Relaxed structures: GeSi3

Biaxial strain was applied to GeSi3 in the (0001) plane. Positive strain is tensile. Indices refer to the conventional cell of the ordered crystal (R3m). On the cubic axes of the simpler crystal in which Si and Ge aren't told apart, (0001) is of the type {111}. The atoms and the rest of the lattice relaxed, so that the only stress is the imposed one.

GeSi3 (R3m), -3% biaxial strain in the (0001) plane, relaxed in PBE (GPAW):
{"group": "R3m", "cell": {"a": 3.802, "c": 19.442}, "sites": [["Ge", "3a", 0, 0, 0.749], ["Si", "3a", 0, 0, 0.1276], ["Si", "3a", 0, 0, 0.2491], ["Si", "3a", 0, 0, 0.6243]]}

GeSi3 (R3m), -1.5% biaxial strain in the (0001) plane, relaxed in PBE (GPAW):
{"group": "R3m", "cell": {"a": 3.861, "c": 19.313}, "sites": [["Ge", "3a", 0, 0, 0.2505], ["Si", "3a", 0, 0, 0.3762], ["Si", "3a", 0, 0, 0.7504], ["Si", "3a", 0, 0, 0.8729]]}

GeSi3 (R3m), +3% biaxial strain in the (0001) plane, other dimensions held, relaxed in PBE (GPAW):
{"group": "R3m", "cell": {"a": 4.037, "c": 19.195}, "sites": [["Ge", "3a", 0, 0, 0.7507], ["Si", "3a", 0, 0, 0.1261], ["Si", "3a", 0, 0, 0.2504], ["Si", "3a", 0, 0, 0.6228]]}
